Computed properties of In5Sn6 (C2/m)

The starting structure is a calculated one from the Alexandria database (agm005537599).

Structure relaxed by PBEsol in a DFT program. Also run on that structure: the hybrid HSE06. Relaxed separately: the machine-learned potential PET-OMAD-S and r2SCAN.

Computing times, on virtual CPUs of a shared AMD EPYC server
Method | k-points | One run
PBEsol | 6×6×4 | 66 s on 1 CPU
r2SCAN | 6×6×4 | 73 s on 1 CPU
HSE06 | 6×6×4 | 2.2 min on 8 CPUs
HISS | 6×6×4 | 85 s on 8 CPUs
PET-OMAD-S | n/a | under 1 s on 1 CPU
One run is the wall time to compute the 11-atom cell from scratch, at fixed geometry with those k-points, plus any analysis of its bands, orbitals and charges, which differs between methods.

HSE06 tends to make a metal's bands too wide and its moments too large, so a GGA is often nearer to measurement. The density of states is a broadened average over interpolated bands, and can be 20% or more from the value at the Fermi level itself.

The crystal is monoclinic (C2/m). Its primitive cell in extended XYZ format, in Å:
11
Lattice="3.209 -5.8935 -0.0656 3.209 5.8935 -0.0656 -2.5182 0 7.8866" pbc="T T T"
In 0 0 0
In 3.209 -2.698 -0.066
In 3.209 2.698 -0.066
In 1.95 -4.281 3.878
In 1.95 4.281 3.878
Sn 0.034 0 6.218
Sn 3.866 0 1.537
Sn 2.518 -1.608 5.387
Sn 1.382 1.608 2.369
Sn 1.382 -1.608 2.369
Sn 2.518 1.608 5.387

At 0 K, PBEsol finds a vibration that is very soft or unstable, though r2SCAN finds no imaginary vibration at the zone centre. In PBEsol it is unstable against its elements.

Property | PBEsol | HSE06 | PET-OMAD-S | r2SCAN
Formation energy (eV/atom) | 0.027 | n/a | 0.035 | 0.091
Volume per atom (Å³) | 26.94 | n/a | 27.07 | 27.89
Bulk modulus (GPa) | n/a | n/a | 42 | 44
Density of states within 0.4 eV of E_F (states/eV per atom) | 0.49 | 0.42 | n/a | 0.43
Shear modulus (GPa) | n/a | n/a | 9 | 16
Debye temperature from elasticity (K) | n/a | n/a | 125 | 165
Highest phonon at Γ (cm⁻¹) | 136 | n/a | 139 | 141

It has no band gap in PBEsol, and the states at the Fermi level are mainly Sn p and In p. It has none in HSE06 or HISS either.